Relaxed structures: GaAl

In GaAl, one Ga atom in 16 was replaced by Si, Ge or Sn. All runs used one cell of 32 atoms, in which the atoms and the lattice relaxed.

GaAl (R-3m), relaxed in PBEsol (GPAW):
{"group": "R-3m", "cell": {"a": 2.88, "c": 14.093}, "sites": [["Al", "3b", 0, 0, 0.5], ["Ga", "3a", 0, 0, 0]]}

Si substituting for Ga in GaAl (R-3m), 1 in 16, relaxed in PBEsol (GPAW):
{"group": "R-3m", "cell": {"a": 11.517, "c": 14.041}, "sites": [["Al", "3b", 0, 0, 0.5], ["Al", "9d", 0, 0.5, 0.5], ["Al", "18g", 0, 0.2491, 0.5], ["Al", "18h", 0.0829, 0.1658, 0.1644], ["Ga", "9e", 0, 0.5, 0], ["Ga", "18f", 0, 0.2495, 0], ["Ga", "18h", 0.083, 0.1661, 0.6673], ["Si", "3a", 0, 0, 0]]}

Ge substituting for Ga in GaAl (R-3m), 1 in 16, relaxed in PBEsol (GPAW):
{"group": "R-3m", "cell": {"a": 11.547, "c": 14.077}, "sites": [["Al", "3b", 0, 0, 0.5], ["Al", "9d", 0, 0.5, 0.5], ["Al", "18g", 0, 0.2494, 0.5], ["Al", "18h", 0.0836, 0.1673, 0.1666], ["Ga", "9e", 0, 0.5, 0], ["Ga", "18f", 0, 0.2515, 0], ["Ga", "18h", 0.0832, 0.1663, 0.6666], ["Ge", "3a", 0, 0, 0]]}

Sn substituting for Ga in GaAl (R-3m), 1 in 16, relaxed in PBEsol (GPAW):
{"group": "R-3m", "cell": {"a": 11.605, "c": 14.158}, "sites": [["Al", "3b", 0, 0, 0.5], ["Al", "9d", 0, 0.5, 0.5], ["Al", "18g", 0, 0.2494, 0.5], ["Al", "18h", 0.0852, 0.1705, 0.171], ["Ga", "9e", 0, 0.5, 0], ["Ga", "18f", 0, 0.2561, 0], ["Ga", "18h", 0.0832, 0.1663, 0.6658], ["Sn", "3a", 0, 0, 0]]}
